KFeTi2F11 (C2/m)

The starting structure is that of NaHf2VF11 (C2/m), with V replaced by Fe, Na replaced by K, and Hf replaced by Ti.

Method
VASP relaxed the atoms and the lattice in PBE+U, with PBE PAW potentials (F, K_sv, Ti_pv, Fe_pv), a 520 eV cutoff, Gaussian smearing of 0.05 eV, U = 5.3 eV on Fe d and 4×4×4 k-points along the computed cell's own vectors. r2SCAN was run once at that geometry, with no U, from the same starting spins. The spins are collinear and spin–orbit coupling is left out, so no moment has an orbital part. An atom's moment is the part within a sphere round it, so the atoms' moments needn't add up to the cell's. In a test, such moments on V to Ni lay typically 0.2 to 0.4 μB from measured ordered moments.

Computing times, on virtual CPUs of a shared server
Method | k-points | Work | Runs | Total CPU time
PBE+U (VASP) | 4×4×4 | 1 cell of 15 atoms, relaxed | 4 | 4.4 h
r2SCAN (VASP) | 4×4×4 | 1 cell of 15 atoms, fixed geometry | 1 | 96 min
A total includes any relaxation, mostly from another method's geometry, and further runs for band edges, spin states, other properties or references, whose cells and meshes can differ.

A machine-learned potential finds that the relaxed structure, once disturbed, distorts and gains about 64 meV per atom or more. The PBE+U formation energy is against the pure elements, each relaxed by the same method but with no U on Fe. It includes the fitted corrections of Wang et al. (2021) that the Materials Project uses: −0.462 eV for each F and −2.256 eV for each Fe. In a test on known compounds, such values lay typically 0.05 eV per atom from measured enthalpies, and over 0.18 in one case of ten. It doesn't show whether the crystal is stable against other compounds.

Structure
The crystal is monoclinic (C2/m). Its 15-atom cell in extended XYZ format, in Å:
15
Lattice="4.622 -3.4839 0.0912 4.622 3.4839 0.0912 -3.2702 0 6.6579" pbc="T T T"
F 3.798 -1.926 2.21
F 2.176 -1.926 4.63
F 2.176 1.926 4.63
F 3.798 1.926 2.21
F 2.987 0 3.42
F 4.622 1.085 0.091
F 4.622 -1.085 0.091
F 0.253 0 4.406
F 5.721 0 2.435
F 2.356 0 0.89
F 3.618 0 5.951
K 0 0 0
Ti 3.968 0 1.703
Ti 2.006 0 5.137
Fe -1.635 0 3.329

Spin moments in μB, in the same order of atoms:
PBE+U: 0.01 0.01 0.01 0.01 0.00 0.00 0.00 0.01 0.01 0.00 0.00 0.00 0.02 0.02 3.80
r2SCAN: 0.03 0.03 0.03 0.03 0.00 0.00 0.00 0.02 0.02 0.00 0.00 0.00 −0.02 −0.02 3.78

Results
Property | Method and value
Net spin moment of the 15-atom cell | PBE+U gives 4.00 μB, r2SCAN gives 4.00 μB
Formation energy | PBE+U gives −3.400 eV/atom
Volume | PBE+U gives 14.43 Å³ per atom

In PBE+U the state given has parallel spins, and a gap at the computed k-points. Its spins started with sizes of 0.6 μB on Ti and 5 μB on Fe. The crystal was relaxed from a start with parallel spins. No other order was tried, so the true one is left open. The relaxation kept the symmetry of the atoms and their starting spins. Any distortions of under 0.02 Å were then averaged out.